Computed properties of SrC2N2Se2 (C2/c)

SrC2N2Se2 was built from CaC2N2S2 (C2/c) by replacing S by Se, then replacing Ca by Sr.

The geometry is from r2SCAN (our DFT code, 500 eV cutoff) under symmetry constraints. Single-point runs followed with G0W0@r2SCAN (VASP).

Computing times, on virtual CPUs of a shared AMD EPYC server
Method | k-points | One run
r2SCAN (our DFT code) | 5×5×3 | 92 s on 1 CPU
GLLB-SC (GPAW) | 5×5×3 | not given
LMBJ (VASP) | 5×5×3 | not given
DD-RSH-CAM (VASP) | 3×3×2 | not given
HSE06 (our DFT code) | 3×3×2 | 88 s on 1 CPU
G0W0@r2SCAN (VASP) | 2×2×2 | not given
evGW0@r2SCAN (VASP) | 2×2×2 | not given
One run is the wall time to compute the 14-atom cell from scratch, at fixed geometry with those k-points, plus any analysis of its bands, orbitals and charges, which differs between methods. One run of DD-RSH-CAM (VASP) leaves out the run for its permittivity.

The G0W0@r2SCAN k-mesh misses a band edge, which was reached by a step of 0.14 eV along the r2SCAN bands. The formation energy's elemental references include diamond-cubic C.

The crystal is monoclinic (C2/c). Its primitive cell in fractional coordinates:
a, b, c = 6.23, 6.23, 8.241 Å; α, β, γ = 90.04°, 90.04°, 66.03°
C 0.7649 0.4618 0.898
C 0.2351 0.5382 0.102
C 0.5382 0.2351 0.602
C 0.4618 0.7649 0.398
N 0.8445 0.2672 0.9457
N 0.1555 0.7328 0.0543
N 0.7328 0.1555 0.5543
N 0.2672 0.8445 0.4457
Se 0.7551 0.6491 0.3245
Se 0.2449 0.3509 0.6755
Se 0.3509 0.2449 0.1755
Se 0.6491 0.7551 0.8245
Sr 0.9057 0.0943 0.25
Sr 0.0943 0.9057 0.75

At 0 K, r2SCAN finds no imaginary vibration at the zone centre, though PBEsol in our DFT code finds a vibration that is very soft or unstable.

Property | Method and value
Band gap (eV) | r2SCAN gives 3.74, G0W0@r2SCAN gives 5.77
Formation energy (eV/atom) | r2SCAN gives −0.455
Volume per atom (Å³) | r2SCAN gives 20.87
Mean static permittivity | r2SCAN gives 6.8

In r2SCAN the gap is indirect; the valence edge is mainly Se p; the conduction edge is mainly C p, N p and Sr d. The self-consistent evGW0@r2SCAN in the program VASP gives a band gap of 6.04 eV. Local-orbital LDA in the program SIESTA disagrees on the volume per atom, giving 18.60 Å³. PBEsol in our DFT code disagrees on the formation energy, giving −0.293 eV/atom.